Relaxed structures: Zr2TiN2

One point defect at a time was put into Zr2TiN2: N vacancy (next to 2 Ti and 4 Zr); Zr vacancy (4-fold site); Ti-on-Zr antisite (4-fold site). The perfect cell has 30 atoms. Its lattice was held, and the atoms relaxed.

A neutral N vacancy (next to 2 Ti and 4 Zr) in Zr2TiN2 (C2/m), 30-atom cell, relaxed in r2SCAN:
29
Lattice="-2.5354 0 5.6738 5.0825 7.0243 -0.0084 -5.0825 7.0243 0.0084" pbc="T T T"
N 1.518 4.671 0.483
N 1.518 9.377 0.483
Zr -3.582 4.678 0.585
N -3.561 7.024 0.575
Zr 1.517 7.024 0.566
Zr -3.582 9.371 0.585
N -0.574 7.024 1.441
N -0.601 2.35 1.465
Zr -0.481 4.702 1.481
Zr -5.577 7.024 1.498
Zr -0.481 9.347 1.481
N -0.601 11.699 1.465
Ti -2.524 2.315 2.254
Ti -2.456 7.024 2.302
Ti -2.524 11.733 2.254
Ti 0.116 7.024 3.34
Ti -0.038 2.337 3.423
Ti -0.038 11.711 3.423
N -1.942 2.344 4.216
Zr -2.08 4.651 4.165
Zr 3.049 7.024 4.181
Zr -2.08 9.398 4.165
N -1.942 11.705 4.216
Zr 1.039 4.69 5.098
Zr -4.107 7.024 5.148
Zr 1.039 9.359 5.098
N -4.073 4.66 5.178
N 1.025 7.024 5.155
N -4.073 9.389 5.178

A neutral N vacancy (next to 2 Ti and 4 Zr) in Zr2TiN2 (C2/m), 30-atom cell, relaxed in PBEsol:
29
Lattice="-2.4927 0 5.6651 5.0425 6.9312 0.0119 -5.0425 6.9312 -0.0119" pbc="T T T"
Zr -3.559 4.612 0.537
N 1.508 4.614 0.493
Zr -3.559 9.25 0.537
N 1.508 9.249 0.493
N -3.531 6.931 0.555
Zr 1.506 6.931 0.573
Zr -5.537 6.931 1.448
N -0.597 2.319 1.473
Zr -0.478 4.643 1.459
N -0.573 6.931 1.453
Zr -0.478 9.22 1.459
N -0.597 11.543 1.473
Ti -2.503 2.295 2.255
Ti -2.449 6.931 2.294
Ti -2.503 11.567 2.255
Ti 0.126 6.931 3.342
Ti -0.009 2.307 3.41
Ti -0.009 11.556 3.41
N -1.901 2.315 4.196
Zr -2.031 4.594 4.181
Zr 3.043 6.931 4.214
Zr -2.031 9.269 4.181
N -1.901 11.548 4.196
Zr 1.059 4.625 5.132
Zr 1.059 9.237 5.132
N -4.015 4.61 5.153
Zr -4.051 6.931 5.166
N 1.031 6.931 5.156
N -4.015 9.253 5.153

A neutral Zr vacancy (4-fold site) in Zr2TiN2 (C2/m), 30-atom cell, relaxed in r2SCAN:
29
Lattice="-2.5354 0 5.6738 5.0825 7.0243 -0.0084 -5.0825 7.0243 0.0084" pbc="T T T"
N 1.534 4.68 0.503
N -3.496 7.024 0.499
Zr 1.555 7.024 0.544
N 1.534 9.368 0.503
Zr -3.624 4.747 0.576
Zr -3.624 9.301 0.576
N -0.598 7.024 1.444
N -0.627 2.415 1.473
Zr -0.465 4.706 1.502
Zr -0.465 9.343 1.502
N -0.627 11.634 1.473
Ti -2.494 2.362 2.251
Ti -2.582 7.024 2.26
Ti -2.494 11.687 2.251
Ti -0.002 2.278 3.385
Ti -0.076 7.024 3.387
Ti -0.002 11.771 3.385
N -1.917 2.29 4.189
Zr -2.074 4.675 4.188
N -1.91 7.024 4.233
Zr -2.074 9.374 4.188
N -1.917 11.758 4.189
Zr 2.985 7.024 4.292
Zr 1.075 4.709 5.115
Zr -3.989 7.024 5.123
N 0.983 7.024 5.085
Zr 1.075 9.34 5.115
N -4.07 4.686 5.201
N -4.07 9.363 5.201

A neutral Zr vacancy (4-fold site) in Zr2TiN2 (C2/m), 30-atom cell, relaxed in PBEsol:
29
Lattice="-2.4927 0 5.6651 5.0425 6.9312 0.0119 -5.0425 6.9312 -0.0119" pbc="T T T"
N 1.523 4.618 0.513
Zr -3.59 4.672 0.537
N -3.482 6.931 0.495
Zr 1.536 6.931 0.522
Zr -3.59 9.19 0.537
N 1.523 9.245 0.513
N -0.617 2.368 1.482
Zr -0.467 4.648 1.472
N -0.596 6.931 1.452
Zr -0.467 9.214 1.472
N -0.617 11.495 1.482
Ti -2.473 2.322 2.249
Ti -2.473 11.54 2.249
Ti -2.557 6.931 2.253
Ti 0.018 2.251 3.376
Ti -0.049 6.931 3.378
Ti 0.018 11.611 3.376
N -1.886 2.263 4.178
Zr -2.025 4.603 4.202
N -1.879 6.931 4.21
Zr -2.025 9.259 4.202
N -1.886 11.6 4.178
Zr 2.985 6.931 4.326
Zr -3.933 6.931 5.131
N 1 6.931 5.092
N -4.014 4.623 5.173
Zr 1.088 4.642 5.15
N -4.014 9.24 5.173
Zr 1.088 9.22 5.15

A neutral Ti-on-Zr antisite (4-fold site) in Zr2TiN2 (C2/m), 30-atom cell, relaxed in r2SCAN:
30
Lattice="-2.5354 0 5.6738 5.0825 7.0243 -0.0084 -5.0825 7.0243 0.0084" pbc="T T T"
N 1.528 4.679 0.503
N -3.624 7.024 0.546
N 1.528 9.37 0.503
Zr -3.589 4.704 0.584
Zr 1.505 7.024 0.586
Zr -3.589 9.345 0.584
Ti -5.582 7.024 1.389
N -0.592 2.277 1.456
Zr -0.483 4.673 1.498
N -0.597 7.024 1.482
Zr -0.483 9.375 1.498
N -0.592 11.771 1.456
Ti -2.486 2.327 2.237
Ti -2.486 11.722 2.237
Ti -2.532 7.024 2.27
Ti -0.024 2.298 3.412
Ti -0.041 7.024 3.437
Ti -0.024 11.75 3.412
N -1.933 2.324 4.201
Zr -2.047 4.673 4.186
N -1.948 7.024 4.229
Zr 3.037 7.024 4.164
Zr -2.047 9.375 4.186
N -1.933 11.725 4.201
Zr 1.054 4.692 5.083
Zr -4.036 7.024 5.133
Zr 1.054 9.357 5.083
N -4.056 4.683 5.174
N 1.045 7.024 5.205
N -4.056 9.366 5.174

A neutral Ti-on-Zr antisite (4-fold site) in Zr2TiN2 (C2/m), 30-atom cell, relaxed in PBEsol:
30
Lattice="-2.4927 0 5.6651 5.0425 6.9312 0.0119 -5.0425 6.9312 -0.0119" pbc="T T T"
Zr -3.564 4.638 0.537
N 1.518 4.616 0.513
N -3.59 6.931 0.533
Zr -3.564 9.224 0.537
N 1.518 9.246 0.513
Zr 1.489 6.931 0.562
Ti -5.529 6.931 1.339
N -0.587 2.241 1.464
Zr -0.481 4.608 1.472
N -0.594 6.931 1.49
Zr -0.481 9.254 1.472
N -0.587 11.621 1.464
Ti -2.468 2.292 2.242
Ti -2.468 11.57 2.242
Ti -2.512 6.931 2.271
Ti -0.001 2.266 3.4
Ti -0.017 6.931 3.425
Ti -0.001 11.597 3.4
N -1.896 2.295 4.186
Zr -2.008 4.611 4.203
N -1.911 6.931 4.213
Zr 3.035 6.931 4.201
Zr -2.008 9.251 4.203
N -1.896 11.567 4.186
Zr 1.072 4.63 5.122
Zr 1.072 9.232 5.122
N -4.005 4.621 5.155
Zr -3.98 6.931 5.151
N 1.056 6.931 5.204
N -4.005 9.242 5.155
